Relaxed structures: RuRhPt2Al4

One point defect at a time was put into RuRhPt2Al4: Al vacancy (next to 6 Al, 4 Pt and 4 Ru); Al vacancy (next to 8 Pt); Pt vacancy (next to 8 Al, 5 Pt and 1 Ru). The perfect cell has 32 atoms. Its lattice was held, and the atoms relaxed.

RuRhPt2Al4 (P4mm), relaxed in PBEsol:
{"group": "P4mm", "cell": {"a": 3.069, "c": 11.628}, "sites": [["Al", "1a", 0, 0, 0.01], ["Al", "1a", 0, 0, 0.2452], ["Al", "1a", 0, 0, 0.4938], ["Al", "1a", 0, 0, 0.7507], ["Pt", "1b", 0.5, 0.5, 0.6252], ["Pt", "1b", 0.5, 0.5, 0.8733], ["Rh", "1b", 0.5, 0.5, 0.377], ["Ru", "1b", 0.5, 0.5, 0.1248]]}

A neutral Al vacancy (next to 6 Al, 4 Pt and 4 Ru) in RuRhPt2Al4 (P4mm), 32-atom cell, relaxed in r2SCAN:
{"group": "I4mm", "cell": {"a": 6.147, "c": 23.326}, "sites": [["Al", "2a", 0, 0, 0.1224], ["Al", "2a", 0, 0, 0.2533], ["Al", "2a", 0, 0, 0.3801], ["Al", "2a", 0, 0, 0.4945], ["Al", "2a", 0, 0, 0.6215], ["Al", "2a", 0, 0, 0.7534], ["Al", "2a", 0, 0, 0.8813], ["Al", "4b", 0, 0.5, 0.1235], ["Al", "4b", 0, 0.5, 0.2532], ["Al", "4b", 0, 0.5, 0.3785], ["Al", "4b", 0, 0.5, 0.495], ["Pt", "8c", 0.2481, 0.2481, 0.0623], ["Pt", "8c", 0.2498, 0.2498, 0.6872], ["Rh", "8c", 0.25, 0.25, 0.3119], ["Ru", "8c", 0.249, 0.249, 0.9381]]}

A neutral Al vacancy (next to 6 Al, 4 Pt and 4 Ru) in RuRhPt2Al4 (P4mm), 32-atom cell, relaxed in PBEsol:
{"group": "I4mm", "cell": {"a": 6.138, "c": 23.256}, "sites": [["Al", "2a", 0, 0, 0.1224], ["Al", "2a", 0, 0, 0.2533], ["Al", "2a", 0, 0, 0.3797], ["Al", "2a", 0, 0, 0.4946], ["Al", "2a", 0, 0, 0.6215], ["Al", "2a", 0, 0, 0.7535], ["Al", "2a", 0, 0, 0.8813], ["Al", "4b", 0, 0.5, 0.1236], ["Al", "4b", 0, 0.5, 0.2532], ["Al", "4b", 0, 0.5, 0.3783], ["Al", "4b", 0, 0.5, 0.4951], ["Pt", "8c", 0.2477, 0.2477, 0.0622], ["Pt", "8c", 0.2498, 0.2498, 0.6872], ["Rh", "8c", 0.25, 0.25, 0.8119], ["Ru", "8c", 0.2488, 0.2488, 0.9382]]}

A neutral Al vacancy (next to 8 Pt) in RuRhPt2Al4 (P4mm), 32-atom cell, relaxed in r2SCAN:
{"group": "I4mm", "cell": {"a": 6.147, "c": 23.326}, "sites": [["Al", "2a", 0, 0, 0.2508], ["Al", "2a", 0, 0, 0.378], ["Al", "2a", 0, 0, 0.4975], ["Al", "2a", 0, 0, 0.6241], ["Al", "2a", 0, 0, 0.7501], ["Al", "2a", 0, 0, 0.878], ["Al", "2a", 0, 0, 0.9966], ["Al", "4b", 0, 0.5, 0.1245], ["Al", "4b", 0, 0.5, 0.2522], ["Al", "4b", 0, 0.5, 0.3779], ["Al", "4b", 0, 0.5, 0.4956], ["Pt", "8c", 0.2478, 0.2478, 0.0637], ["Pt", "8c", 0.2483, 0.2483, 0.187], ["Rh", "8c", 0.25, 0.25, 0.3113], ["Ru", "8c", 0.2499, 0.2499, 0.4379]]}

A neutral Al vacancy (next to 8 Pt) in RuRhPt2Al4 (P4mm), 32-atom cell, relaxed in PBEsol:
{"group": "I4mm", "cell": {"a": 6.138, "c": 23.256}, "sites": [["Al", "2a", 0, 0, 0.2507], ["Al", "2a", 0, 0, 0.3778], ["Al", "2a", 0, 0, 0.4976], ["Al", "2a", 0, 0, 0.6242], ["Al", "2a", 0, 0, 0.75], ["Al", "2a", 0, 0, 0.8778], ["Al", "2a", 0, 0, 0.9969], ["Al", "4b", 0, 0.5, 0.1246], ["Al", "4b", 0, 0.5, 0.2522], ["Al", "4b", 0, 0.5, 0.3777], ["Al", "4b", 0, 0.5, 0.4958], ["Pt", "8c", 0.2473, 0.2473, 0.0638], ["Pt", "8c", 0.2479, 0.2479, 0.187], ["Rh", "8c", 0.25, 0.25, 0.8113], ["Ru", "8c", 0.2499, 0.2499, 0.4379]]}

A neutral Pt vacancy (next to 8 Al, 5 Pt and 1 Ru) in RuRhPt2Al4 (P4mm), 32-atom cell, relaxed in r2SCAN:
{"group": "I4mm", "cell": {"a": 6.147, "c": 23.326}, "sites": [["Al", "8c", 0.2407, 0.2407, 0.3723], ["Al", "8c", 0.2422, 0.2422, 0.2466], ["Al", "8c", 0.247, 0.247, 0.6284], ["Al", "8c", 0.2496, 0.2496, 0.0026], ["Pt", "2a", 0, 0, 0.4375], ["Pt", "2a", 0, 0, 0.8144], ["Pt", "2a", 0, 0, 0.9358], ["Pt", "4b", 0, 0.5, 0.3132], ["Pt", "4b", 0, 0.5, 0.4375], ["Rh", "2a", 0, 0, 0.0604], ["Rh", "2a", 0, 0, 0.5625], ["Rh", "4b", 0, 0.5, 0.0618], ["Ru", "2a", 0, 0, 0.1849], ["Ru", "2a", 0, 0, 0.6902], ["Ru", "4b", 0, 0.5, 0.1881]]}

A neutral Pt vacancy (next to 8 Al, 5 Pt and 1 Ru) in RuRhPt2Al4 (P4mm), 32-atom cell, relaxed in PBEsol:
{"group": "I4mm", "cell": {"a": 6.138, "c": 23.256}, "sites": [["Al", "8c", 0.2403, 0.2403, 0.3723], ["Al", "8c", 0.2422, 0.2422, 0.2467], ["Al", "8c", 0.2469, 0.2469, 0.6283], ["Al", "8c", 0.2494, 0.2494, 0.0026], ["Pt", "2a", 0, 0, 0.438], ["Pt", "2a", 0, 0, 0.8144], ["Pt", "2a", 0, 0, 0.9357], ["Pt", "4b", 0, 0.5, 0.3131], ["Pt", "4b", 0, 0.5, 0.4374], ["Rh", "2a", 0, 0, 0.0604], ["Rh", "2a", 0, 0, 0.5626], ["Rh", "4b", 0, 0.5, 0.0618], ["Ru", "2a", 0, 0, 0.1847], ["Ru", "2a", 0, 0, 0.6902], ["Ru", "4b", 0, 0.5, 0.1882]]}
